PtBi2O4 (P42/mbc)

PtBi2O4 was modelled from NiSb2O4 (P42/mbc) by replacing Ni by Pt, then replacing Sb by Bi.

Method
rVV10: plane-wave DFT, gave the structure
HSEsol: hybrid DFT, at the rVV10 geometry
r2SCAN: meta-GGA DFT, at the rVV10 geometry

Computing times, on virtual CPUs of a shared Intel Xeon (Granite Rapids) server
Method | k-points | One run
rVV10 | 4×2×2 | 80 s on 2 CPUs
r2SCAN | 4×2×2 | 96 s on 2 CPUs
HSEsol | 2×1×1 | 2.5 min on 2 CPUs
One run is the wall time to compute the 28-atom cell from scratch, at fixed geometry with those k-points, plus any analysis of its bands, orbitals and charges, which differs between methods.

A machine-learned potential finds that this structure, once disturbed, distorts and gains at least 87 meV per atom. Spin-orbit coupling is left out of the properties listed below, though the crystal holds Bi and Pt. The geometry comes from the rVV10 functional, which tends to make lattice constants too large, by up to about 3%.

Properties
Property | Method and value
Band gap (eV) | rVV10 gives 1.17, HSEsol gives 2.34, r2SCAN gives 1.60
Formation energy (eV/atom) | rVV10 gives −0.851
Volume per atom (Å³) | rVV10 gives 21.10
Highest TO phonon at Γ (cm⁻¹) | rVV10 gives 642

In rVV10 the gap is nearly direct; the valence edge is mainly Pt d.

Stability
At 0 K, rVV10 finds it unstable, with imaginary vibration at the zone centre (down to 87i cm⁻¹).

Structure
Tetragonal, P42/mbc (No. 135), with a = 9.651 Å, c = 6.343 Å
O 8h (0.418, 0.107, 0), 8g (0.219, 0.281, 1/4)
Pt 4d (0, 1/2, 1/4)
Bi 8h (0.200, 0.138, 0)

Bi has 3 O at 2.11 to 2.13 Å; Pt has 4 O at 2.05 Å.